Relaxed structures: LaScO3

In LaScO3, a fraction x of the La atoms was replaced by Y. Every composition used one cell of 20 atoms with 4 of these sites, and the atoms and the lattice relaxed.

La3YSc4O12 (Pm), relaxed in PBEsol (VASP):
{"group": "Pm", "cell": {"a": 5.581, "b": 8.007, "c": 5.759, "beta": 90.03}, "sites": [["La", "1a", 0.5148, 0, 0.5512], ["La", "1a", 0.9887, 0, 0.0443], ["La", "1b", 0.4896, 0.5, 0.4506], ["O", "1a", 0.1006, 0, 0.4619], ["O", "1a", 0.4013, 0, 0.9697], ["O", "1b", 0.6316, 0.5, 0.0361], ["O", "1b", 0.8971, 0.5, 0.5554], ["O", "2c", 0.1934, 0.3154, 0.1928], ["O", "2c", 0.2922, 0.3095, 0.7076], ["O", "2c", 0.695, 0.1996, 0.3024], ["O", "2c", 0.7961, 0.1943, 0.795], ["Sc", "2c", 0.5023, 0.2544, 0.9999], ["Sc", "2c", 0.9988, 0.2532, 0.4976], ["Y", "1b", 0.0207, 0.5, 0.94]]}

LaY3Sc4O12 (Pm), relaxed in PBEsol (VASP):
{"group": "Pm", "cell": {"a": 5.457, "b": 7.922, "c": 5.718, "beta": 90.0}, "sites": [["La", "1b", 0.4873, 0.5, 0.4479], ["O", "1a", 0.1335, 0, 0.4394], ["O", "1a", 0.3686, 0, 0.9452], ["O", "1b", 0.6285, 0.5, 0.0367], ["O", "1b", 0.9004, 0.5, 0.5541], ["O", "2c", 0.185, 0.3124, 0.1891], ["O", "2c", 0.3007, 0.3074, 0.7037], ["O", "2c", 0.6912, 0.1815, 0.3078], ["O", "2c", 0.8012, 0.1783, 0.8017], ["Sc", "2c", 0.0021, 0.2451, 0.5005], ["Sc", "2c", 0.4984, 0.2463, 0.0028], ["Y", "1a", 0.5206, 0, 0.5667], ["Y", "1a", 0.9818, 0, 0.0599], ["Y", "1b", 0.022, 0.5, 0.9387]]}
